Crystal record: In4Ga3Sb6As (R3m)

This crystal was derived from In4Ga3P6As (R3m; itself made from InP by substitution) by replacing P by Sb.

Method
VASP relaxed the cell in PBEsol, with PBE PAW potentials (Ga_d, As, In_d, Sb), a 520 eV cutoff, Gaussian smearing of 0.1 eV. A copy was also relaxed with the machine-learned potential PET-OMat-S.

Computing times, on virtual CPUs of a shared server
Method | k-points | One run
PBEsol (VASP) | 7×7×7 | 3.5 min on 16 CPUs
LAK (VASP) | 7×7×7 | 19 min on 12 CPUs
PET-OMat-S | n/a | under 1 s on 1 CPU
One run is the wall time to compute the 14-atom cell from scratch, at fixed geometry with those k-points, plus any analysis of its bands, orbitals and charges, which differs between methods.

Structure
The crystal is trigonal (R3m). Its primitive cell in POSCAR format:
In4Ga3Sb6As
1.0
-4.448 0 0
2.224 -3.8521 0
2.224 1.284 25.4262
Sb Ga As In
6 3 1 4
Direct
0.9191 0.9595 0.8786
0.071 0.5355 0.6066
0.6466 0.8233 0.4699
0.2223 0.1112 0.3335
0.7881 0.394 0.1821
0.3537 0.6769 0.0306
0.5642 0.2821 0.8463
0.7163 0.8581 0.5744
0.2919 0.1459 0.4378
0.4997 0.2498 0.7495
0.9928 0.9964 0.9892
0.1454 0.5727 0.718
0.8617 0.4308 0.2925
0.4272 0.7136 0.1408

Properties
Method | Formation energy (eV/atom) | Volume per atom (Å³) | Bulk modulus (GPa)
PBEsol | −0.092 | 31.12 | n/a
PET-OMat-S | −0.125 | 32.74 | 40

It has no band gap in PBEsol.

Stability
At 0 K, PET-OMat-S finds no imaginary vibration in a supercell of 56 atoms.